Crystal record: WReS6 (P4/m)

WReS6 was modelled from MoReS6 (P4/m; itself made from ReO3 by substitution) by replacing Mo by W.

How was it computed?
Structure relaxed by PBEsol in a DFT program. Relaxed separately: the machine-learned potential MACE-MPA-0 and r2SCAN+rVV10.

Computing times, on virtual CPUs of a shared Intel Xeon (Granite Rapids) server
Method | k-points | One run
PBEsol | 6×6×8 | 78 s on 1 CPU
r2SCAN+rVV10 | 6×6×8 | 54 s on 1 CPU
MACE-MPA-0 | n/a | under 1 s on 1 CPU
One run is the wall time to compute the 8-atom cell from scratch, at fixed geometry with those k-points, plus any analysis of its bands, orbitals and charges, which differs between methods.

A machine-learned potential finds that this structure, once disturbed, distorts and gains at least 66 meV per atom. The density of states is a broadened average over interpolated bands, and can be 20% or more from the value at the Fermi level itself. The formation energy's elemental references include the S8 molecule.

Where are the atoms?
data_WReS6
_symmetry_space_group_name_H-M 'P4/m'
_symmetry_Int_Tables_number 83
_cell_length_a 5.956
_cell_length_b 5.956
_cell_length_c 4.571
_cell_angle_alpha 90
_cell_angle_beta 90
_cell_angle_gamma 90
loop_
_atom_site_label
_atom_site_fract_x
_atom_site_fract_y
_atom_site_fract_z
S1 0.3728 0.1275 0.5
S2 0.5 0.5 0
S3 0 0 0
W1 0.5 0.5 0.5
Re1 0 0 0.5

What does the calculation predict?
Method | Formation energy (eV/atom) | Volume per atom (Å³) | Bulk modulus (GPa) | Density of states at E_F (states/eV per atom)
PBEsol | −0.244 | 20.27 | n/a | 0.36
MACE-MPA-0 | −0.054 | 21.16 | 86 | n/a
r2SCAN+rVV10 | −0.302 | 20.44 | n/a | 0.33

It has no band gap in PBEsol, and the states at the Fermi level are mainly S p.

What is known of its stability?
At 0 K, MACE-MPA-0 finds it unstable, with imaginary vibration at the zone centre (down to 110i cm⁻¹).